Relaxed structures: V4CN3

In V4CN3 at 7.5 GPa, every V atom was replaced by Cr, Zr or Hf. Each began in the structure of V4CN3, and the atoms and the lattice relaxed at 7.5 GPa within its symmetry.

V4CN3 (Pm-3m), at 7.5 GPa, relaxed in RPBE (VASP):
{"group": "Pm-3m", "cell": {"a": 4.124}, "sites": [["C", "1a", 0, 0, 0], ["N", "3c", 0, 0.5, 0.5], ["V", "1b", 0.5, 0.5, 0.5], ["V", "3d", 0, 0, 0.5]]}

V4CN3 (Pm-3m), at 7.5 GPa, relaxed in r2SCAN (our DFT code):
{"group": "Pm-3m", "cell": {"a": 4.08}, "sites": [["C", "1a", 0, 0, 0], ["N", "3c", 0, 0.5, 0.5], ["V", "1b", 0.5, 0.5, 0.5], ["V", "3d", 0, 0, 0.5]]}

Cr4CN3 (Pm-3m), at 7.5 GPa, spin-polarized, relaxed in PBEsol (our DFT code):
{"group": "Pm-3m", "cell": {"a": 4.012}, "sites": [["C", "1a", 0, 0, 0], ["Cr", "1b", 0.5, 0.5, 0.5], ["Cr", "3d", 0, 0, 0.5], ["N", "3c", 0, 0.5, 0.5]]}

Cr4CN3 (Pm-3m), at 7.5 GPa, spin-polarized, relaxed in r2SCAN (our DFT code) (doubtful):
{"group": "Pm-3m", "cell": {"a": 4.133}, "sites": [["C", "1a", 0, 0, 0], ["Cr", "1b", 0.5, 0.5, 0.5], ["Cr", "3d", 0, 0, 0.5], ["N", "3c", 0, 0.5, 0.5]]}

Hf4CN3 (Pm-3m), at 7.5 GPa, relaxed in PBEsol (our DFT code):
{"group": "Pm-3m", "cell": {"a": 4.49}, "sites": [["C", "1a", 0, 0, 0], ["Hf", "1b", 0.5, 0.5, 0.5], ["Hf", "3d", 0, 0, 0.5], ["N", "3c", 0, 0.5, 0.5]]}

Hf4CN3 (Pm-3m), at 7.5 GPa, relaxed in RPBE (VASP):
{"group": "Pm-3m", "cell": {"a": 4.545}, "sites": [["C", "1a", 0, 0, 0], ["Hf", "1b", 0.5, 0.5, 0.5], ["Hf", "3d", 0, 0, 0.5], ["N", "3c", 0, 0.5, 0.5]]}

Hf4CN3 (Pm-3m), at 7.5 GPa, relaxed in r2SCAN (our DFT code):
{"group": "Pm-3m", "cell": {"a": 4.515}, "sites": [["C", "1a", 0, 0, 0], ["Hf", "1b", 0.5, 0.5, 0.5], ["Hf", "3d", 0, 0, 0.5], ["N", "3c", 0, 0.5, 0.5]]}
